Relaxed structures: HfWNi4

The outermost plane of Ni on both faces of a (100) film of HfWNi4 was replaced by Fe, Co or Pt. The film has 12 atoms in its cell. They relaxed, at the in-plane lattice that an earlier step gave it.

A (100) film of HfWNi4, about 8 Å thick ({001} on the underlying tetragonal axes), relaxed in PBEsol (VASP):
12
Lattice="6.3608 0 0 0 3.1217 0 0 0 19.4966" pbc="T T F"
Ni 0.223 0 6.563
Ni 2.9 0 6.576
Hf 4.747 1.561 7.679
W 1.55 1.561 7.889
Ni 0.005 0 9.147
Ni 3.132 0 9.115
Ni 4.723 1.561 10.35
Ni 1.596 1.561 10.381
W 3.178 0 11.607
Hf 6.342 0 11.817
Ni 1.828 1.561 12.921
Ni 4.505 1.561 12.934

A (100) film of HfWNi4, about 8 Å thick ({001} on the underlying tetragonal axes), with Fe for the outermost Ni, spin-polarized, relaxed in PBEsol (VASP):
12
Lattice="6.3608 0 0 0 3.1217 0 0 0 19.3718" pbc="T T F"
Fe 0.319 0 6.407
Fe 2.802 0 6.416
Hf 4.749 1.561 7.606
W 1.553 1.561 7.813
Ni 3.152 0 9.043
Ni 6.343 0 9.071
Ni 1.576 1.561 10.329
Ni 4.746 1.561 10.3
W 3.175 0 11.559
Hf 6.34 0 11.765
Fe 1.926 1.561 12.956
Fe 4.409 1.561 12.965

A (100) film of HfWNi4, about 8 Å thick ({001} on the underlying tetragonal axes), with Co for the outermost Ni, spin-polarized, relaxed in PBEsol (VASP):
12
Lattice="6.3608 0 0 0 3.1217 0 0 0 19.3718" pbc="T T F"
Co 0.223 0 6.517
Co 2.906 0 6.525
Hf 4.75 1.561 7.624
W 1.558 1.561 7.777
Ni 0.017 0 9.088
Ni 3.123 0 9.068
Ni 1.605 1.561 10.304
Ni 4.711 1.561 10.283
W 3.17 0 11.595
Hf 6.338 0 11.748
Co 1.822 1.561 12.847
Co 4.505 1.561 12.855

A (100) film of HfWNi4, about 8 Å thick ({001} on the underlying tetragonal axes), with Pt for the outermost Ni, relaxed in PBEsol (VASP):
12
Lattice="6.3608 0 0 0 3.1217 0 0 0 19.3718" pbc="T T F"
Pt 0.094 0 6.258
Pt 3.032 0 6.291
Hf 4.753 1.561 7.607
W 1.538 1.561 7.828
Ni 0.044 0 9.143
Ni 3.099 0 9.08
Ni 4.684 1.561 10.229
Ni 1.629 1.561 10.292
W 3.19 0 11.544
Hf 6.336 0 11.765
Pt 1.696 1.561 13.081
Pt 4.634 1.561 13.113
